Relaxed structures: CdSnZnO3

In CdSnZnO3, every Zn atom was replaced by Mg or Cu. Each began in the structure of CdSnZnO3, and the atoms and the lattice relaxed within its symmetry.

CdSnZnO3 (P4mm), unstable to distortion according to a learned potential, relaxed in PBE+D3(BJ) (VASP):
{"group": "P4mm", "cell": {"a": 3.971, "c": 10.839}, "sites": [["Cd", "1a", 0, 0, 0.4626], ["Cd", "1a", 0, 0, 0.7546], ["O", "2c", 0, 0.5, 0.3593], ["O", "2c", 0, 0.5, 0.6488], ["O", "2c", 0, 0.5, 0.947], ["Sn", "1a", 0, 0, 0.0645], ["Sn", "1b", 0.5, 0.5, 0.2711], ["Zn", "1b", 0.5, 0.5, 0.6187], ["Zn", "1b", 0.5, 0.5, 0.9182]]}
